Relaxed structures: Be2Cd2Zn3S7

One point defect at a time was put into Be2Cd2Zn3S7: Be vacancy (site 1 of 2); Zn-on-Be antisite (site 1 of 2); S vacancy (next to 1 Be, 1 Cd and 2 Zn). The perfect cell has 42 atoms. Its lattice was held, and the atoms relaxed.

Be2Cd2Zn3S7 (Cm), relaxed in r2SCAN+D3(BJ):
{"group": "Cm", "cell": {"a": 12.513, "b": 3.731, "c": 11.497, "beta": 96.46}, "sites": [["Be", "2a", 0.0603, 0.5, 0.2853], ["Be", "2a", 0.3582, 0.5, 0.4276], ["Cd", "2a", 0.145, 0, 0.5489], ["Cd", "2a", 0.2851, 0, 0.1599], ["S", "2a", 0.0134, 0, 0.3661], ["S", "2a", 0.1092, 0.5, 0.6832], ["S", "2a", 0.1801, 0, 0.9622], ["S", "2a", 0.2315, 0.5, 0.2876], ["S", "2a", 0.3418, 0, 0.522], ["S", "2a", 0.3955, 0.5, 0.8222], ["S", "2a", 0.4779, 0, 0.1154], ["Zn", "2a", 0.0034, 0, 0.0009], ["Zn", "2a", 0.2178, 0.5, 0.8566], ["Zn", "2a", 0.4309, 0, 0.712]]}

A neutral Be vacancy (site 1 of 2) in Be2Cd2Zn3S7 (Cm), 42-atom cell, spin-polarized, relaxed in r2SCAN:
41
Lattice="6.2869 -5.6337 -0.0376 -6.2869 -5.6337 0.0376 1.2108 0 -11.4835" pbc="T T T"
Zn 7.489 -5.634 -11.515
S -1.106 -7.503 -11.053
S -1.106 -3.765 -11.053
S 5.22 -5.634 -11.045
Zn 4.587 -7.525 -9.867
Zn 4.587 -3.743 -9.867
Zn -1.695 -5.634 -9.809
S 2.308 -7.494 -9.471
S 2.308 -3.773 -9.471
S -3.974 -5.634 -9.375
Zn 1.743 -9.351 -8.165
Zn 1.72 -5.634 -8.175
Zn 1.743 -1.916 -8.165
S -0.545 -9.362 -7.852
S -0.545 -1.906 -7.852
S -0.556 -5.634 -7.814
Cd 5.13 -5.634 -6.383
Cd -1.202 -7.503 -6.241
Cd -1.202 -3.765 -6.241
S 2.621 -9.199 -6.052
S 2.621 -2.069 -6.052
S 2.622 -5.634 -6.016
Be 2.294 -7.479 -4.943
Be 2.294 -3.788 -4.943
S 0.274 -7.506 -4.185
S 6.371 -5.634 -4.226
S 0.274 -3.761 -4.185
Be -0.424 -9.379 -3.258
S 3.708 -7.515 -3.298
S -2.461 -5.634 -3.337
S 3.708 -3.752 -3.298
Be -0.424 -1.889 -3.258
Be -0.403 -5.634 -3.209
Cd -3.373 -7.42 -1.879
Cd -3.373 -3.847 -1.879
Cd 2.936 -5.634 -1.824
S 0.441 -9.396 -1.321
S 0.471 -5.634 -1.29
S 0.441 -1.872 -1.321
Zn -0.044 -7.514 -0.025
Zn -0.044 -3.753 -0.025

A neutral Be vacancy (site 1 of 2) in Be2Cd2Zn3S7 (Cm), 42-atom cell, spin-polarized, relaxed in PBEsol (doubtful):
41
Lattice="6.2411 -5.5953 -0.0366 -6.2411 -5.5953 0.0366 1.2007 0 -11.3951" pbc="T T T"
Zn 7.438 -5.595 -11.425
S -1.104 -7.45 -10.975
S 5.177 -5.595 -10.969
S -1.104 -3.74 -10.975
Zn 4.552 -7.471 -9.792
Zn 4.552 -3.719 -9.792
Zn -1.683 -5.595 -9.732
S 2.286 -7.443 -9.397
S 2.286 -3.748 -9.397
S -3.948 -5.595 -9.295
Zn 1.736 -9.286 -8.086
Zn 1.717 -5.595 -8.103
Zn 1.736 -1.905 -8.086
S -0.542 -9.314 -7.785
S -0.542 -1.877 -7.785
S -0.55 -5.595 -7.747
Cd 5.109 -5.595 -6.284
Cd -1.191 -7.463 -6.202
Cd -1.191 -3.728 -6.202
S 2.608 -9.15 -5.985
S 2.613 -5.595 -5.959
S 2.608 -2.041 -5.985
Be 2.277 -7.429 -4.896
Be 2.277 -3.761 -4.896
S 0.261 -7.461 -4.157
S 6.389 -5.595 -4.19
S 0.261 -3.729 -4.157
S -2.461 -5.595 -3.352
Be -0.431 -9.349 -3.252
S 3.668 -7.471 -3.263
S 3.668 -3.719 -3.263
Be -0.431 -1.842 -3.252
Be -0.407 -5.595 -3.205
Cd -3.355 -7.355 -1.872
Cd -3.355 -3.836 -1.872
Cd 2.907 -5.595 -1.816
S 0.436 -9.336 -1.318
S 0.461 -5.595 -1.294
S 0.436 -1.855 -1.318
Zn -0.042 -7.466 -0.033
Zn -0.042 -3.725 -0.033

A neutral Be vacancy (site 1 of 2) in Be2Cd2Zn3S7 (Cm), 42-atom cell, spin-polarized, relaxed in r2SCAN+D3(BJ):
41
Lattice="6.2564 -5.5964 -0.0428 -6.2564 -5.5964 0.0428 1.2147 0 -11.4324" pbc="T T T"
Zn 7.463 -5.596 -11.466
S -1.096 -7.452 -11.01
S 5.202 -5.596 -11
S -1.096 -3.741 -11.01
Zn 4.568 -7.477 -9.828
Zn -1.681 -5.596 -9.764
Zn 4.568 -3.716 -9.828
S 2.301 -7.447 -9.427
S 2.301 -3.745 -9.427
S -3.95 -5.596 -9.325
Zn 1.737 -9.292 -8.12
Zn 1.72 -5.596 -8.136
Zn 1.737 -1.901 -8.12
S -0.543 -9.295 -7.813
S -0.548 -5.596 -7.777
S -0.543 -1.897 -7.813
Cd 5.12 -5.596 -6.342
Cd -1.201 -7.449 -6.201
Cd -1.201 -3.744 -6.201
S 2.599 -9.163 -6.011
S 2.619 -5.596 -5.99
S 2.599 -2.029 -6.011
Be 2.291 -7.433 -4.924
Be 2.291 -3.76 -4.924
S 0.284 -7.456 -4.164
S 6.387 -5.596 -4.216
S 0.284 -3.737 -4.164
Be -0.41 -9.324 -3.25
S 3.701 -7.466 -3.292
S -2.446 -5.596 -3.35
S 3.701 -3.727 -3.292
Be -0.41 -1.868 -3.25
Be -0.393 -5.596 -3.2
Cd -3.357 -7.366 -1.881
Cd -3.357 -3.827 -1.881
Cd 2.923 -5.596 -1.822
S 0.441 -9.335 -1.316
S 0.47 -5.596 -1.286
S 0.441 -1.858 -1.316
Zn -0.045 -7.466 -0.024
Zn -0.045 -3.727 -0.024

A neutral Zn-on-Be antisite (site 1 of 2) in Be2Cd2Zn3S7 (Cm), 42-atom cell, relaxed in r2SCAN:
42
Lattice="6.2869 -5.6337 -0.0376 -6.2869 -5.6337 0.0376 1.2108 0 -11.4835" pbc="T T T"
S 5.202 -5.634 -11.061
S -1.09 -7.513 -11.015
S -1.09 -3.754 -11.015
Zn 4.596 -7.508 -9.854
Zn 4.596 -3.759 -9.854
Zn -1.688 -5.634 -9.815
S 2.318 -7.49 -9.476
S 2.318 -3.777 -9.476
S -3.961 -5.634 -9.419
Zn 1.744 -9.366 -8.236
Zn 1.722 -5.634 -8.188
Zn 1.744 -1.901 -8.236
S -0.519 -9.405 -7.851
S -0.519 -1.862 -7.851
S -0.549 -5.634 -7.826
Cd 5.088 -5.634 -6.366
Cd -1.108 -7.535 -6.302
Cd -1.108 -3.732 -6.302
S 2.668 -9.241 -6.096
S 2.668 -2.026 -6.096
S 2.597 -5.634 -6.005
Be 2.287 -7.481 -4.923
Zn -3.986 -5.634 -4.927
Be 2.287 -3.786 -4.923
S 0.265 -7.515 -4.193
S 6.399 -5.634 -4.213
S 0.265 -3.753 -4.193
Be -0.468 -9.38 -3.252
S 3.682 -7.531 -3.303
S 3.682 -3.736 -3.303
Be -0.468 -1.888 -3.252
Be -0.38 -5.634 -3.232
S -2.483 -5.634 -3.148
Cd -3.411 -7.52 -1.772
Cd 2.931 -5.634 -1.838
Cd -3.411 -3.748 -1.772
S 0.398 -9.391 -1.323
S 0.462 -5.634 -1.312
S 0.398 -1.877 -1.323
Zn -0.042 -7.504 -0.023
Zn 6.249 -5.634 -0.044
Zn -0.042 -3.763 -0.023

A neutral Zn-on-Be antisite (site 1 of 2) in Be2Cd2Zn3S7 (Cm), 42-atom cell, relaxed in PBEsol:
42
Lattice="6.2411 -5.5953 -0.0366 -6.2411 -5.5953 0.0366 1.2007 0 -11.3951" pbc="T T T"
S 5.165 -5.595 -10.98
S -1.08 -7.463 -10.932
S -1.08 -3.728 -10.932
Zn 4.562 -7.456 -9.778
Zn 4.562 -3.735 -9.778
Zn -1.676 -5.595 -9.74
S 2.299 -7.438 -9.403
S 2.299 -3.752 -9.403
S -3.934 -5.595 -9.348
Zn 1.734 -9.303 -8.17
Zn 1.734 -1.887 -8.17
Zn 1.71 -5.595 -8.122
S -0.517 -9.343 -7.784
S -0.548 -5.595 -7.759
S -0.517 -1.848 -7.784
Cd -1.103 -7.485 -6.253
Cd 5.047 -5.595 -6.313
Cd -1.103 -3.706 -6.253
S 2.65 -9.178 -6.043
S 2.577 -5.595 -5.953
S 2.65 -2.013 -6.043
Be 2.268 -7.43 -4.884
Zn -3.961 -5.595 -4.885
Be 2.268 -3.761 -4.884
S 0.258 -7.463 -4.161
S 6.343 -5.595 -4.178
S 0.258 -3.727 -4.161
S 3.65 -7.48 -3.276
S 3.65 -3.71 -3.276
Be -0.469 -9.313 -3.235
Be -0.378 -5.595 -3.218
Be -0.469 -1.878 -3.235
S -2.468 -5.595 -3.118
Cd -3.386 -7.469 -1.758
Cd 2.91 -5.595 -1.825
Cd -3.386 -3.721 -1.758
S 0.399 -9.327 -1.32
S 0.462 -5.595 -1.309
S 0.399 -1.864 -1.32
Zn -0.036 -7.453 -0.028
Zn 6.209 -5.595 -0.048
Zn -0.036 -3.737 -0.028

A neutral Zn-on-Be antisite (site 1 of 2) in Be2Cd2Zn3S7 (Cm), 42-atom cell, relaxed in r2SCAN+D3(BJ):
42
Lattice="6.2564 -5.5964 -0.0428 -6.2564 -5.5964 0.0428 1.2147 0 -11.4324" pbc="T T T"
S -1.077 -7.464 -10.967
S 5.185 -5.596 -11.017
S -1.077 -3.729 -10.967
Zn 4.579 -7.459 -9.813
Zn -1.674 -5.596 -9.769
Zn 4.579 -3.734 -9.813
S 2.312 -7.44 -9.435
S -3.935 -5.596 -9.373
S 2.312 -3.753 -9.435
Zn 1.739 -9.305 -8.201
Zn 1.718 -5.596 -8.152
Zn 1.739 -1.888 -8.201
S -0.513 -9.343 -7.812
S -0.543 -5.596 -7.788
S -0.513 -1.85 -7.812
Cd -1.099 -7.485 -6.263
Cd 5.066 -5.596 -6.334
Cd -1.099 -3.708 -6.263
S 2.657 -9.178 -6.073
S 2.657 -2.015 -6.073
S 2.585 -5.596 -5.98
Be 2.282 -7.431 -4.904
Zn -3.961 -5.596 -4.906
Be 2.282 -3.762 -4.904
S 0.274 -7.465 -4.169
S 6.377 -5.596 -4.196
S 0.274 -3.728 -4.169
S 3.672 -7.482 -3.297
S 3.672 -3.71 -3.297
Be -0.46 -9.316 -3.238
Be -0.369 -5.596 -3.218
Be -0.46 -1.876 -3.238
S -2.462 -5.596 -3.137
Cd -3.397 -7.469 -1.765
Cd 2.92 -5.596 -1.836
Cd -3.397 -3.723 -1.765
S 0.396 -9.329 -1.317
S 0.463 -5.596 -1.306
S 0.396 -1.864 -1.317
Zn -0.042 -7.454 -0.022
Zn 6.218 -5.596 -0.047
Zn -0.042 -3.739 -0.022

A neutral S vacancy (next to 1 Be, 1 Cd and 2 Zn) in Be2Cd2Zn3S7 (Cm), 42-atom cell, relaxed in r2SCAN:
41
Lattice="6.2869 -5.6337 -0.0376 -6.2869 -5.6337 0.0376 1.2108 0 -11.4835" pbc="T T T"
S 5.199 -5.634 -11.163
S -0.935 -7.46 -11.073
S -0.935 -3.807 -11.073
Zn 4.716 -7.51 -9.919
Zn 4.716 -3.757 -9.919
Zn -1.647 -5.634 -9.846
S 2.422 -7.509 -9.463
S 2.422 -3.759 -9.463
S -3.926 -5.634 -9.43
Zn 1.793 -9.377 -8.194
Zn 1.814 -5.634 -8.194
Zn 1.793 -1.89 -8.194
S -0.485 -9.398 -7.854
S -0.486 -5.634 -7.852
S -0.485 -1.869 -7.854
Cd -1.176 -7.527 -6.363
Cd 5.138 -5.634 -6.351
Cd -1.176 -3.74 -6.363
S 2.619 -9.373 -5.968
S 2.635 -5.634 -5.986
S 2.619 -1.894 -5.968
Be -4.033 -5.634 -4.863
Be 2.306 -7.476 -4.848
Be 2.306 -3.791 -4.848
S 0.206 -7.489 -4.194
S 6.504 -5.634 -4.211
S 0.206 -3.778 -4.194
Be -0.607 -5.634 -3.707
S -2.611 -5.634 -3.262
Be -0.538 -9.438 -3.184
S 3.594 -7.364 -3.174
S 3.594 -3.903 -3.174
Be -0.538 -1.829 -3.184
Cd -3.366 -7.561 -1.783
Cd -3.366 -3.707 -1.783
Cd 2.103 -5.634 -1.53
S 0.435 -9.319 -1.31
S 0.435 -1.948 -1.31
Zn 0.147 -7.257 -0.088
Zn 6.255 -5.634 -0.077
Zn 0.147 -4.011 -0.088

A neutral S vacancy (next to 1 Be, 1 Cd and 2 Zn) in Be2Cd2Zn3S7 (Cm), 42-atom cell, relaxed in PBEsol:
41
Lattice="6.2411 -5.5953 -0.0366 -6.2411 -5.5953 0.0366 1.2007 0 -11.3951" pbc="T T T"
S 5.154 -5.595 -11.087
S -0.924 -7.408 -10.994
S -0.924 -3.783 -10.994
Zn 4.682 -7.461 -9.844
Zn -1.641 -5.595 -9.773
Zn 4.682 -3.729 -9.844
S 2.402 -7.456 -9.398
S -3.905 -5.595 -9.358
S 2.402 -3.734 -9.398
Zn 1.779 -9.31 -8.13
Zn 1.807 -5.595 -8.13
Zn 1.779 -1.881 -8.13
S -0.487 -9.333 -7.784
S -0.482 -5.595 -7.788
S -0.487 -1.858 -7.784
Cd -1.166 -7.469 -6.305
Cd 5.094 -5.595 -6.296
Cd -1.166 -3.722 -6.305
S 2.602 -9.31 -5.916
S 2.61 -5.595 -5.931
S 2.602 -1.88 -5.916
Be 2.284 -7.434 -4.813
Be -4.006 -5.595 -4.827
Be 2.284 -3.757 -4.813
S 0.203 -7.452 -4.157
S 6.452 -5.595 -4.175
S 0.203 -3.738 -4.157
Be -0.591 -5.595 -3.647
Be -0.533 -9.366 -3.17
S -2.598 -5.595 -3.23
Be -0.533 -1.824 -3.17
S 3.56 -7.304 -3.143
S 3.56 -3.887 -3.143
Cd -3.343 -7.51 -1.77
Cd -3.343 -3.681 -1.77
Cd 2.102 -5.595 -1.537
S 0.434 -9.249 -1.302
S 0.434 -1.941 -1.302
Zn 0.153 -7.188 -0.105
Zn 6.213 -5.595 -0.082
Zn 0.153 -4.003 -0.105

A neutral S vacancy (next to 1 Be, 1 Cd and 2 Zn) in Be2Cd2Zn3S7 (Cm), 42-atom cell, relaxed in r2SCAN+D3(BJ):
41
Lattice="6.2564 -5.5964 -0.0428 -6.2564 -5.5964 0.0428 1.2147 0 -11.4324" pbc="T T T"
S 5.18 -5.596 -11.128
S -0.913 -7.406 -11.023
S -0.913 -3.786 -11.023
Zn 4.701 -7.463 -9.882
Zn 4.701 -3.73 -9.882
Zn -1.636 -5.596 -9.796
S 2.417 -7.457 -9.433
S -3.903 -5.596 -9.383
S 2.417 -3.736 -9.433
Zn 1.789 -9.309 -8.163
Zn 1.817 -5.596 -8.161
Zn 1.789 -1.883 -8.163
S -0.48 -9.337 -7.816
S -0.476 -5.596 -7.811
S -0.48 -1.855 -7.816
Cd -1.167 -7.478 -6.324
Cd 5.115 -5.596 -6.315
Cd -1.167 -3.715 -6.324
S 2.621 -5.596 -5.959
S 2.606 -9.311 -5.943
S 2.606 -1.882 -5.943
Be 2.297 -7.431 -4.83
Be -4.011 -5.596 -4.838
Be 2.297 -3.762 -4.83
S 0.212 -7.444 -4.166
S 6.479 -5.596 -4.188
S 0.212 -3.748 -4.166
Be -0.597 -5.596 -3.676
Be -0.527 -9.372 -3.165
S 3.581 -7.315 -3.163
S -2.594 -5.596 -3.243
S 3.581 -3.878 -3.163
Be -0.527 -1.821 -3.165
Cd -3.355 -7.508 -1.765
Cd -3.355 -3.685 -1.765
Cd 2.111 -5.596 -1.552
S 0.43 -9.245 -1.295
S 0.43 -1.948 -1.295
Zn 0.151 -7.161 -0.108
Zn 6.227 -5.596 -0.083
Zn 0.151 -4.032 -0.108
